Monoclinic Zr4Ga2Se3S5 from first principles

This crystal was modelled from Zr2InSe4 (P2/m) by replacing In by Ga, then replacing 62.5% of the Se by S in an ordered pattern.

PBEsol: plane-wave DFT (GPAW), gave the structure
PET-OMat-S: machine-learned potential, relaxed for itself

Computing times, on virtual CPUs of a shared Intel Xeon server
Method | k-points | One run
PBEsol (GPAW) | 5×5×4 | 7.4 min on 8 CPUs
r2SCAN (VASP) | 5×5×4 | not given
MS1 (VASP) | 5×5×4 | not given
PET-OMat-S | n/a | under 1 s on 1 CPU
One run is the wall time to compute the 14-atom cell from scratch, at fixed geometry with those k-points, plus any analysis of its bands, orbitals and charges, which differs between methods.

The formation energy's elemental references include the S8 molecule. The density of states is a broadened average over interpolated bands, and can be 20% or more from the value at the Fermi level itself.

Monoclinic, Cm (No. 8), with a = 12.476 Å, b = 7.203 Å, c = 7.236 Å, β = 91.6°
Se 2a (0.1715, 0, 0.732), 2a (0.6712, 0, 0.731), 2a (0.8289, 0, 0.264)
S 2a (0.3311, 0, 0.290), 4b (0.0803, 0.250, 0.290), 4b (0.4205, 0.251, 0.707)
Zr 2a (0.0007, 0, 0.498), 2a (0.4994, 0, 0.498), 4b (0.2511, 0.248, 0.497)
Ga 2a (0.0006, 0, 0.000), 2a (0.4928, 0, 0.001)

Formation energy (eV/atom): PBEsol gives −1.273, PET-OMat-S gives −1.243
Volume per atom (Å³): PBEsol gives 23.22, PET-OMat-S gives 25.10
Density of states within 0.4 eV of E_F (states/eV per atom): PBEsol gives 0.33

It has no band gap in PBEsol, and the states at the Fermi level are mainly Zr d. The tight-binding model GFN1-xTB has no result, as it relaxes the crystal to another structure.

At 0 K, PET-OMat-S finds almost no stiffness against one strain.